VBGe2 (P3m1)

The starting structure is that of SiC (P6_3mc), with Si replaced by equal parts of B and V and C replaced by Ge in one ordered arrangement.

How was it computed?
PBEsol: plane-wave DFT (GPAW), gave the structure
PET-MAD-S 1.6: machine-learned potential, relaxed for itself
r2SCAN: meta-GGA DFT (VASP), relaxed for itself

Computing times, on virtual CPUs of a shared Intel Xeon server
Method | k-points | One run
PBEsol (GPAW) | 10×10×6 | 24 s on 2 CPUs
r2SCAN (VASP) | 10×10×6 | not given
HSE06 (VASP) | 6×6×3 | not given
PET-MAD-S 1.6 | n/a | under 1 s on 1 CPU
One run is the wall time to compute the 4-atom cell from scratch, at fixed geometry with those k-points, plus any analysis of its bands, orbitals and charges, which differs between methods.

Where are the atoms?
The crystal is trigonal (P3m1). Its primitive cell in extended XYZ format, in Å:
4
Lattice="3.5845 0 0 -1.7922 3.1043 0 0 0 5.3055" pbc="T T T"
B 1.792 1.035 3.916
V 0 2.07 3.26
Ge 0 2.07 0.343
Ge 1.792 1.035 1.766

V has 3 B at 2.17 and 5 Ge at 2.39 to 2.92 Å.

What does the calculation predict?
Formation energy (eV/atom): PBEsol gives 0.311, PET-MAD-S 1.6 gives 0.403
Volume per atom (Å³): PBEsol gives 14.76, PET-MAD-S 1.6 gives 15.15, r2SCAN gives 15.29
Bulk modulus (GPa): PET-MAD-S 1.6 gives 79
Highest TO phonon at Γ (cm⁻¹): PBEsol gives 481, PET-MAD-S 1.6 gives 477

It has no band gap in PBEsol.

What is known of its stability?
At 0 K, PBEsol finds no imaginary vibration at the zone centre. In PBEsol it is unstable against its elements.